Relaxed structures: BaSi2

The amount of Ta in BaSi2 was varied, by putting it in place of one Ba atom in cells of 54, 27 and 18 atoms. In each cell the atoms and the lattice relaxed.

BaSi2 (P-3m1), relaxed in WC (GPAW):
{"group": "P-3m1", "cell": {"a": 4.046, "c": 5.231}, "sites": [["Ba", "1a", 0, 0, 0], ["Si", "2d", "1/3", "2/3", 0.5601]]}

BaSi2 (P-3m1), relaxed in MS0 (VASP):
{"group": "P-3m1", "cell": {"a": 4.029, "c": 5.468}, "sites": [["Ba", "1a", 0, 0, 0], ["Si", "2d", "1/3", "2/3", 0.569]]}

BaSi2 (P-3m1), relaxed in rSCAN (GPAW):
{"group": "P-3m1", "cell": {"a": 4.061, "c": 5.372}, "sites": [["Ba", "1a", 0, 0, 0], ["Si", "2d", "1/3", "2/3", 0.5617]]}

Ta substituting for Ba in BaSi2 (P-3m1), 5.56% Ta, relaxed in r2SCAN (our DFT code):
54
Lattice="6.1378 10.6309 0 -12.186 -0.0517 -0.0706 0.0283 -7.1036 10.4941" pbc="T T T"
Ba -6.098 3.52 0.033
Ba 2.03 3.532 0.047
Ba 4.094 7.106 0.047
Ba -8.343 -0.004 0.053
Ba -4.001 -0.018 0.052
Ba -1.986 3.474 0.052
Ba 0.024 7.073 0.091
Ba -4.169 7.227 0.053
Si -0.998 -0.763 1.252
Si 0.162 1.245 1.252
Si -6.07 1.147 2.406
Si -4.029 4.683 2.406
Si -1.978 8.229 2.414
Si -8.155 4.708 2.477
Si 0.027 4.583 2.621
Si 2.182 8.315 2.621
Si -1.802 1.04 2.693
Si -8.134 2.309 2.691
Si -3.971 2.292 2.724
Si -6.067 5.889 2.691
Si 1.941 5.966 2.719
Si -6.077 -1.25 2.808
Si -10.239 1.116 2.798
Si -1.956 5.887 2.808
Si -6.086 8.308 2.798
Si -10.081 -1.267 2.885
Ba -6.058 3.497 5.141
Ba -10.142 -3.597 5.242
Ba -8.093 -0.05 5.242
Ba -4.014 -0.021 5.223
Ba -1.989 3.486 5.223
Ba -6.103 -3.564 5.281
Ba -2.074 -3.551 5.282
Ba 2.038 3.572 5.282
Ba 0.056 -0.033 5.396
Si -4.063 2.345 7.54
Si -8.156 -4.798 7.637
Si -0.026 -4.728 7.558
Si -6.061 -1.169 7.637
Si -2.024 -1.188 7.603
Si 0.017 2.346 7.603
Si 4.082 2.386 7.558
Si -4.09 -4.727 7.684
Si 2.057 -1.188 7.668
Si -6.083 1.231 8.032
Si -4.108 4.652 8.032
Si -8.089 -2.418 8.138
Si 4.133 4.701 8.058
Si 0.018 -2.371 8.245
Si -2.024 1.168 8.245
Si 2.063 1.169 8.245
Si -4.051 -2.359 8.252
Si 0.017 4.688 8.252
Ta -6.155 3.553 9.309

Ta substituting for Ba in BaSi2 (P-3m1), 5.56% Ta, relaxed in PBEsol (our DFT code):
54
Lattice="6.0868 10.5427 0 -12.0936 -0.0462 -0.0669 0.0294 -7.0455 10.2371" pbc="T T T"
Ba -8.277 0 0.049
Ba -3.975 -0.006 0.031
Ba -1.983 3.445 0.031
Ba -6.06 3.498 0.04
Ba 2.028 3.494 0.033
Ba 4.075 7.039 0.033
Ba -4.139 7.168 0.049
Ba 0.026 7.013 0.071
Si -1.04 -0.762 1.229
Si 0.14 1.281 1.229
Si -6.025 1.134 2.383
Si -3.995 4.651 2.383
Si -1.964 8.162 2.392
Si -8.098 4.675 2.477
Si -8.079 2.297 2.587
Si -3.941 2.275 2.639
Si 0.043 4.466 2.55
Si -6.029 5.847 2.587
Si 1.923 5.918 2.619
Si 2.24 8.272 2.55
Si -5.996 -1.245 2.703
Si -1.813 1.046 2.675
Si -1.92 5.815 2.703
Si -10.033 -1.236 2.756
Si -10.178 1.15 2.761
Si -6.085 8.239 2.761
Ba -6.012 3.47 5.027
Ba -10.058 -3.56 5.103
Ba -6.047 -3.538 5.148
Ba -8.033 -0.053 5.103
Ba -3.988 -0.015 5.119
Ba -1.981 3.461 5.119
Ba -2.066 -3.531 5.181
Ba 2.025 3.554 5.181
Ba 0.046 -0.027 5.274
Si -8.081 -4.748 7.448
Si -0.021 -4.686 7.379
Si -6.016 -1.171 7.448
Si -2.006 -1.176 7.443
Si -4.032 2.327 7.388
Si 0.015 2.324 7.443
Si 4.047 2.361 7.379
Si -4.071 -4.678 7.514
Si 2.044 -1.18 7.496
Si -6.041 1.201 7.818
Si -4.061 4.63 7.818
Si 4.077 4.674 7.823
Si -8.025 -2.396 7.921
Si 0.021 -2.353 8.026
Si -4.02 -2.337 8.05
Si -2.008 1.159 8.042
Si 2.048 1.158 8.026
Si 0.013 4.65 8.05
Ta -6.114 3.529 9.084

Ta substituting for Ba in BaSi2 (P-3m1), 5.56% Ta, relaxed in HSE06 (our DFT code):
54
Lattice="6.0974 10.561 0 -12.115 -0.0461 -0.0759 0.0357 -7.0613 10.5096" pbc="T T T"
Ba -3.976 -0.01 0.049
Ba -1.98 3.447 0.049
Ba -6.061 3.499 0.031
Ba 2.019 3.512 0.038
Ba 4.065 7.056 0.038
Ba -8.314 0 0.063
Ba 0.028 7.024 0.11
Ba -4.157 7.199 0.063
Si -0.998 -0.763 1.235
Si 0.162 1.246 1.235
Si -6.04 1.144 2.352
Si -8.106 4.679 2.404
Si -4.012 4.658 2.352
Si -1.976 8.181 2.391
Si 0.032 4.521 2.595
Si 2.198 8.272 2.595
Si -1.766 1.019 2.699
Si -6.031 -1.241 2.836
Si -10.207 1.133 2.809
Si -8.087 2.298 2.763
Si -3.949 2.28 2.762
Si -1.941 5.843 2.836
Si -6.034 5.854 2.763
Si 1.93 5.926 2.758
Si -6.085 8.272 2.809
Si -10.034 -1.248 2.893
Ba -10.077 -3.566 5.239
Ba -8.048 -0.052 5.239
Ba -3.979 -0.024 5.216
Ba -6.018 3.474 5.15
Ba -1.969 3.457 5.216
Ba -6.064 -3.54 5.276
Ba -2.066 -3.535 5.287
Ba 2.028 3.556 5.287
Ba 0.068 -0.039 5.426
Si -0.018 -4.694 7.543
Si -4.026 2.324 7.516
Si 4.056 2.362 7.543
Si -8.096 -4.764 7.603
Si -6.02 -1.169 7.603
Si -2.009 -1.186 7.596
Si 0.022 2.333 7.596
Si -4.073 -4.69 7.668
Si 2.057 -1.188 7.653
Si -6.044 1.216 8.054
Si -4.075 4.626 8.054
Si 4.104 4.671 8.087
Si -8.031 -2.404 8.185
Si 0.024 -2.358 8.282
Si -4.025 -2.341 8.297
Si -2.004 1.157 8.279
Si 2.054 1.158 8.282
Si 0.014 4.656 8.297
Ta -6.118 3.532 9.319

Ta substituting for Ba in BaSi2 (P-3m1), 11.1% Ta, relaxed in r2SCAN (our DFT code):
{"group": "R3m", "cell": {"a": 12.28, "c": 15.294}, "sites": [["Ba", "3a", 0, 0, 0.3425], ["Ba", "3a", 0, 0, 0.6685], ["Ba", "18c", 0.0011, 0.3303, 0.01], ["Si", "9b", 0.0708, 0.1415, 0.1086], ["Si", "9b", 0.1079, 0.2158, 0.5017], ["Si", "9b", 0.1081, 0.2163, 0.8218], ["Si", "9b", 0.2145, 0.1072, 0.8589], ["Si", "9b", 0.2159, 0.4318, 0.178], ["Si", "9b", 0.2211, 0.1105, 0.19], ["Ta", "3a", 0, 0, 0.9531]]}

Ta substituting for Ba in BaSi2 (P-3m1), 11.1% Ta, relaxed in PBEsol (our DFT code):
{"group": "R3m", "cell": {"a": 12.132, "c": 14.985}, "sites": [["Ba", "3a", 0, 0, 0.3411], ["Ba", "3a", 0, 0, 0.6695], ["Ba", "18c", 0.0042, 0.3365, 0.6765], ["Si", "9b", 0.0729, 0.1458, 0.1085], ["Si", "9b", 0.1075, 0.215, 0.5021], ["Si", "9b", 0.108, 0.216, 0.8242], ["Si", "9b", 0.2128, 0.4256, 0.1764], ["Si", "9b", 0.2188, 0.1094, 0.8567], ["Si", "9b", 0.222, 0.444, 0.8581], ["Ta", "3a", 0, 0, 0.9534]]}

Ta substituting for Ba in BaSi2 (P-3m1), 11.1% Ta, relaxed in HSE06 (our DFT code):
{"group": "R3m", "cell": {"a": 12.151, "c": 15.371}, "sites": [["Ba", "3a", 0, 0, 0.3406], ["Ba", "3a", 0, 0, 0.6625], ["Ba", "18c", 0.0004, 0.3297, 0.0067], ["Si", "9b", 0.0738, 0.1477, 0.1089], ["Si", "9b", 0.1084, 0.2168, 0.8172], ["Si", "9b", 0.1091, 0.2181, 0.4946], ["Si", "9b", 0.2126, 0.4253, 0.1759], ["Si", "9b", 0.2147, 0.1074, 0.8596], ["Si", "9b", 0.2209, 0.1104, 0.1892], ["Ta", "3a", 0, 0, 0.9547]]}

Ta substituting for Ba in BaSi2 (P-3m1), 16.7% Ta, relaxed in r2SCAN (our DFT code):
{"group": "P31m", "cell": {"a": 7.361, "c": 9.644}, "sites": [["Ba", "1a", 0, 0, 0.4937], ["Ba", "2b", "1/3", "2/3", 0.4821], ["Ba", "2b", "1/3", "2/3", 0.9716], ["Si", "3c", 0, 0.3198, 0.2171], ["Si", "3c", 0, 0.3311, 0.7225], ["Si", "3c", 0, 0.6853, 0.2374], ["Si", "3c", 0, 0.8017, 0.8288], ["Ta", "1a", 0, 0, 0.0711]]}

Ta substituting for Ba in BaSi2 (P-3m1), 16.7% Ta, relaxed in PBEsol (our DFT code):
{"group": "P31m", "cell": {"a": 7.156, "c": 9.59}, "sites": [["Ba", "1a", 0, 0, 0.5073], ["Ba", "2b", "1/3", "2/3", 0.0241], ["Ba", "2b", "1/3", "2/3", 0.5202], ["Si", "3c", 0, 0.3254, 0.7867], ["Si", "3c", 0, 0.3436, 0.2781], ["Si", "3c", 0, 0.6763, 0.7562], ["Si", "3c", 0, 0.7924, 0.1729], ["Ta", "1a", 0, 0, 0.9328]]}

Ta substituting for Ba in BaSi2 (P-3m1), 16.7% Ta, relaxed in WC (GPAW):
{"group": "P31m", "cell": {"a": 7.208, "c": 9.596}, "sites": [["Ba", "1a", 0, 0, 0.5076], ["Ba", "2b", "1/3", "2/3", 0.0246], ["Ba", "2b", "1/3", "2/3", 0.5194], ["Si", "3c", 0, 0.3244, 0.786], ["Si", "3c", 0, 0.3411, 0.2782], ["Si", "3c", 0, 0.6773, 0.7574], ["Si", "3c", 0, 0.7934, 0.1725], ["Ta", "1a", 0, 0, 0.9322]]}

Ta substituting for Ba in BaSi2 (P-3m1), 16.7% Ta, relaxed in MS0 (VASP):
{"group": "P31m", "cell": {"a": 7.12, "c": 9.981}, "sites": [["Ba", "1a", 0, 0, 0.4954], ["Ba", "2b", "1/3", "2/3", 0.4878], ["Ba", "2b", "1/3", "2/3", 0.9731], ["Si", "3c", 0, 0.2133, 0.8254], ["Si", "3c", 0, 0.334, 0.2563], ["Si", "3c", 0, 0.6594, 0.7249], ["Si", "3c", 0, 0.6806, 0.1993], ["Ta", "1a", 0, 0, 0.0548]]}

Ta substituting for Ba in BaSi2 (P-3m1), 16.7% Ta, relaxed in rSCAN (GPAW):
{"group": "P31m", "cell": {"a": 7.369, "c": 9.646}, "sites": [["Ba", "1a", 0, 0, 0.5078], ["Ba", "2b", "1/3", "2/3", 0.0272], ["Ba", "2b", "1/3", "2/3", 0.5182], ["Si", "3c", 0, 0.3252, 0.7719], ["Si", "3c", 0, 0.331, 0.277], ["Si", "3c", 0, 0.6894, 0.774], ["Si", "3c", 0, 0.8016, 0.1713], ["Ta", "1a", 0, 0, 0.9295]]}

Ta substituting for Ba in BaSi2 (P-3m1), 16.7% Ta, relaxed in HSE06 (our DFT code):
{"group": "P31m", "cell": {"a": 7.245, "c": 9.724}, "sites": [["Ba", "1a", 0, 0, 0.5056], ["Ba", "2b", "1/3", "2/3", 0.0289], ["Ba", "2b", "1/3", "2/3", 0.5157], ["Si", "3c", 0, 0.3202, 0.7936], ["Si", "3c", 0, 0.3366, 0.277], ["Si", "3c", 0, 0.6773, 0.7509], ["Si", "3c", 0, 0.7971, 0.1725], ["Ta", "1a", 0, 0, 0.9336]]}
